Orthorhombic LiGaSi2O6 from first principles

LiGaSi2O6 was modelled from LiAlSi2O6 (C222) by replacing Al by Ga.

HSE06: hybrid DFT (VASP), gave the structure
r2SCAN: meta-GGA DFT (VASP), relaxed for itself
MACE-MPA-0+D3(BJ): machine-learned potential, relaxed for itself
SCAN: meta-GGA DFT (VASP), at the HSE06 geometry

Computing times, on virtual CPUs of a shared Intel Xeon server
Method | k-points | One run
HSE06 (VASP) | 3×3×3 | 8.2 min on 2 CPUs
r2SCAN (VASP) | 6×6×5 | 3.9 min on 1 CPU
SCAN (VASP) | 6×6×5 | 5.9 min on 1 CPU
SCAN+rVV10 (VASP) | 6×6×5 | 4.7 min on 1 CPU
sX-LDA (VASP) | 3×3×3 | 7.9 min on 2 CPUs
HSE06+BSE (VASP) | 5×5×4 | 15 min on 16 CPUs
MACE-MPA-0+D3(BJ) | n/a | under 1 s on 1 CPU
One run is the wall time to compute the 10-atom cell from scratch, at fixed geometry with those k-points, plus any analysis of its bands, orbitals and charges, which differs between methods. Semilocal runs correct the energies, forces and stresses of HSE06 (VASP) for a coarse k-mesh, and a single run's time leaves them out. The time of a method with +BSE in its name includes its semilocal bands and screening, but not the run whose gap it borrows.

The HSE06 k-mesh is coarse, which can put its gap about 0.05 eV off.

Band gap (eV): HSE06 gives 6.37, r2SCAN gives 5.08, SCAN gives 5.02
Formation energy (eV/atom): HSE06 gives −2.660, r2SCAN gives −2.736, MACE-MPA-0+D3(BJ) gives −2.686
Volume per atom (Å³): HSE06 gives 13.39, r2SCAN gives 13.40, MACE-MPA-0+D3(BJ) gives 13.57
Harmonic-mean electron mass (m_e): r2SCAN gives 0.538
Harmonic-mean hole mass (m_e): r2SCAN gives 2.52
Highest TO phonon at Γ (cm⁻¹): MACE-MPA-0+D3(BJ) gives 1122

In HSE06 the gap is indirect. Excitons were added by the Bethe-Salpeter equation (HSE06+BSE, in VASP), on PBEsol bands moved rigidly to the gap of HSE06. In tests, such excitons' binding energies lay up to 35% above those of published calculations. The ions are held still. In a polar crystal their screening weakens the real binding, at times severalfold if it is well under 1 eV. The equation's k-mesh and limited bands can put its refractive index 5% off, or 10% near the absorption edge. HSE06's gap is often 1 to 3 eV too narrow in a wide-gap crystal, and about 1 eV in a thin film, which puts the excitons too low by as much, and an index up to 15% too high. In HSE06+BSE, the lowest direct exciton's binding energy is 1.35 eV, the lowest bright exciton's energy is 5.51 eV and the mean refractive index at 589 nm is 1.66. The binding energy counts from the smallest direct gap, and that exciton is dark or weak.

A sample of this composition has been made, with a cell that fits C2/c (Redhammer et al., 2004).

At 0 K, PBEsol in the program VASP finds it unstable, with imaginary vibration at the zone centre (down to 33i cm⁻¹).

The crystal is orthorhombic, C222 (No. 21), with a = 5.303 Å, b = 9.198 Å, c = 5.490 Å. Its sites are Li 2a (0, 0, 0); O 4h (0, 0.238, 1/2), 8l (0.266, 0.105, 0.167); Ga 2b (0, 1/2, 0); Si 4k (1/4, 1/4, 0.334). Li has 4 O at 1.94 Å; Ga has 4 O at 1.82 Å; Si has 4 O at 1.61 to 1.62 Å.